Relaxed structures: Co3NiSi8

The amount of Ge in Co3NiSi8 was varied, by putting it in place of one Si atom in cells of 24 and 12 atoms. In each cell the atoms and the lattice relaxed.

Co3NiSi8 (I4/mmm), relaxed in PBEsol (VASP):
{"group": "I4/mmm", "cell": {"a": 5.326, "c": 10.632}, "sites": [["Co", "2a", 0, 0, 0], ["Co", "4d", 0, 0.5, 0.25], ["Ni", "2b", 0, 0, 0.5], ["Si", "16m", 0.2479, 0.2479, 0.126]]}

Co3NiSi8 (I4/mmm), relaxed in r2SCAN (GPAW):
{"group": "I4/mmm", "cell": {"a": 5.34, "c": 10.671}, "sites": [["Co", "2a", 0, 0, 0], ["Co", "4d", 0, 0.5, 0.25], ["Ni", "2b", 0, 0, 0.5], ["Si", "16m", 0.2479, 0.2479, 0.126]]}

Ge substituting for Si in Co3NiSi8 (I4/mmm), 6.25% Ge, relaxed in PBEsol (VASP):
24
Lattice="-2.6672 2.6664 -5.3416 2.6664 -2.6672 -5.3416 -5.3411 -5.3411 -0.0008" pbc="T T T"
Ni -2.647 -2.647 -10.663
Co -0.021 -0.021 -10.667
Si -4.02 -4.02 -9.326
Si -1.323 -1.323 -9.326
Co -2.689 -5.325 -8.031
Co -5.325 -2.689 -8.031
Si -3.996 -3.996 -6.686
Si -1.349 -3.971 -6.691
Si -3.971 -1.349 -6.691
Si -1.346 -1.346 -6.689
Si 1.321 -1.346 -6.69
Si -1.346 1.321 -6.69
Co -2.669 -2.669 -5.341
Ni -0.004 -0.004 -5.341
Si -3.996 -3.996 -4.022
Si -1.348 -3.991 -3.994
Si -3.991 -1.348 -3.994
Si -1.348 -1.348 -3.996
Si 1.341 -1.347 -3.994
Si -1.347 1.341 -3.994
Co -0.005 -2.667 -2.673
Co -2.667 -0.005 -2.673
Ge -4.01 -4.01 -1.336
Si -1.324 -1.324 -1.349

Ge substituting for Si in Co3NiSi8 (I4/mmm), 12.5% Ge, relaxed in PBEsol (VASP):
12
Lattice="5.3617 0.0003 0.0018 0.0003 5.3617 0.0018 -2.6793 -2.6793 5.3373" pbc="T T T"
Ni 2.702 2.702 0.022
Co 5.343 5.343 0.019
Si 4.033 1.329 1.348
Si 1.329 4.033 1.348
Si 4.033 4.033 1.336
Si 1.326 1.326 1.36
Co 2.662 0.018 2.651
Co 0.018 2.662 2.651
Si 1.352 -1.352 3.991
Ge -1.342 -1.342 3.999
Si -1.352 1.352 3.991
Si 1.354 1.354 3.992

Ge substituting for Si in Co3NiSi8 (I4/mmm), 12.5% Ge, relaxed in r2SCAN (GPAW):
12
Lattice="5.3753 0.0011 0.0018 0.0011 5.3753 0.0018 -2.6864 -2.6864 5.3575" pbc="T T T"
Ni 2.707 2.707 0.022
Co 5.359 5.359 0.018
Si 4.044 4.044 1.338
Si 1.33 1.33 1.367
Si 4.043 1.333 1.353
Si 1.333 4.043 1.353
Co 2.671 0.017 2.662
Co 0.017 2.671 2.662
Si 1.355 -1.355 4.006
Ge -1.345 -1.345 4.015
Si -1.355 1.355 4.006
Si 1.357 1.357 4.008
